Crystal record: RhInBi (F-43m)

The starting structure is a calculated one from the Alexandria database (agm002235623).

How was it computed?
Our DFT code relaxed the cell in r2SCAN, with our DFT code's soft PAW datasets, plane waves to 500 eV, Gaussian smearing of 0.1 eV. That geometry also served for the hybrid HSE06 (our DFT code). A copy was also relaxed with PBEsol (our DFT code) and r2SCAN+SOC (our DFT code).

Computing times, on virtual CPUs of a shared AMD EPYC server
Method | k-points | One run
r2SCAN (our DFT code) | 10×10×10 | 25 s on 1 CPU
r2SCAN (VASP) | 10×10×10 | not given
PBEsol (our DFT code) | 10×10×10 | 16 s on 1 CPU
r2SCAN+SOC (our DFT code) | 10×10×10 | 50 s on 1 CPU
HSE06 (our DFT code) | 10×10×10 | 42 s on 6 CPUs
HSE12 (our DFT code) | 10×10×10 | 41 s on 6 CPUs
One run is the wall time to compute the 3-atom cell from scratch, at fixed geometry with those k-points, plus any analysis of its bands, orbitals and charges, which differs between methods.

HSE06 tends to make a metal's bands too wide and its moments too large, so a GGA is often nearer to measurement. The density of states is a broadened average over interpolated bands, and can be 20% or more from the value at the Fermi level itself.

Where are the atoms?
data_RhInBi
_symmetry_space_group_name_H-M 'F-43m'
_symmetry_Int_Tables_number 216
_cell_length_a 6.491
_cell_length_b 6.491
_cell_length_c 6.491
_cell_angle_alpha 90
_cell_angle_beta 90
_cell_angle_gamma 90
loop_
_atom_site_label
_atom_site_fract_x
_atom_site_fract_y
_atom_site_fract_z
Rh1 0 0 0
In1 0.25 0.25 0.25
Bi1 0.25 0.25 0.75

What does the calculation predict?
Property | Method and value
Formation energy (eV/atom) | r2SCAN gives −0.266, PBEsol gives −0.220, r2SCAN+SOC gives −0.229
Volume per atom (Å³) | r2SCAN gives 22.79, PBEsol gives 22.41, r2SCAN+SOC gives 22.83
Bulk modulus (GPa) | PBEsol gives 101
Density of states at E_F (states/eV per atom) | r2SCAN gives 0.42, HSE06 gives 0.35, PBEsol gives 0.44, r2SCAN+SOC gives 0.40
Shear modulus (GPa) | PBEsol gives 28
Debye temperature from elasticity (K) | PBEsol gives 194
Highest phonon at Γ (cm⁻¹) | PBEsol gives 144

It has no band gap in r2SCAN, and the states at the Fermi level are mainly Bi p and Rh d. It has none in HSE06 or HSE12 either. The machine-learned potential MACE-MPA-0 disagrees on the bulk modulus, giving 64 GPa.

What is known of its stability?
At 0 K, PBEsol finds no imaginary vibration at the zone centre.